Relaxed structures: PbF2

Films of PbF2 with (111) faces were cut to different thicknesses. Each has the bulk's composition, and bare surfaces. The in-plane lattice was held at the bulk's, and all atoms relaxed.

The (111) surface of PbF2 (Fm-3m), 6.8 Å film, relaxed in PBEsol (VASP):
6
Lattice="4.1668 0 0 -2.0834 3.6085 0 0 0 18.1006" pbc="T T F"
F 0 0 6.739
Pb 2.083 1.203 7.386
F 0 2.406 8.345
F 2.083 1.203 9.756
Pb 0 2.406 10.715
F 0 0 11.362

The (111) surface of PbF2 (Fm-3m), 10.2 Å film, relaxed in PBEsol (VASP):
9
Lattice="4.1668 0 0 -2.0834 3.6085 0 0 0 21.5011" pbc="T T F"
F 0 0 6.685
Pb 2.083 1.203 7.374
F 0 2.406 8.267
F 2.083 1.203 9.845
Pb 0 2.406 10.751
F 0 0 11.656
F 0 2.406 13.234
Pb 0 0 14.127
F 2.083 1.203 14.816

The (111) surface of PbF2 (Fm-3m), 17.0 Å film, relaxed in PBEsol (VASP):
15
Lattice="4.1668 0 0 -2.0834 3.6085 0 0 0 28.3019" pbc="T T F"
F 0 0 6.681
Pb 2.083 1.203 7.362
F 0 2.406 8.27
F 2.083 1.203 9.808
Pb 0 2.406 10.727
F 0 0 11.569
F 0 2.406 13.309
Pb 0 0 14.151
F 2.083 1.203 14.993
F 0 0 16.733
Pb 2.083 1.203 17.575
F 0 2.406 18.494
F 2.083 1.203 20.032
Pb 0 2.406 20.94
F 0 0 21.621
